Relaxed structures: Zn3PAs

In Zn3PAs, every Zn atom was replaced by Mg, Cu or Cd. Each began in the structure of Zn3PAs, and the atoms and the lattice relaxed within its symmetry.

Zn3PAs (Cmme), unstable to distortion according to a learned potential, relaxed in PBE (VASP):
{"group": "Cmme", "cell": {"a": 8.014, "b": 8.398, "c": 5.897}, "sites": [["As", "4f", 0.25, 0.25, 0.5], ["P", "4c", 0, 0, 0], ["Zn", "4g", 0, 0.25, 0.218], ["Zn", "8l", 0.25, 0, 0.249]]}

Mg3PAs (Cmme), unstable to distortion according to a learned potential, relaxed in PBE (VASP):
{"group": "Cmme", "cell": {"a": 8.528, "b": 8.769, "c": 6.115}, "sites": [["As", "4f", 0.25, 0.25, 0.5], ["Mg", "4g", 0, 0.25, 0.2289], ["Mg", "8l", 0.25, 0, 0.2488], ["P", "4c", 0, 0, 0]]}
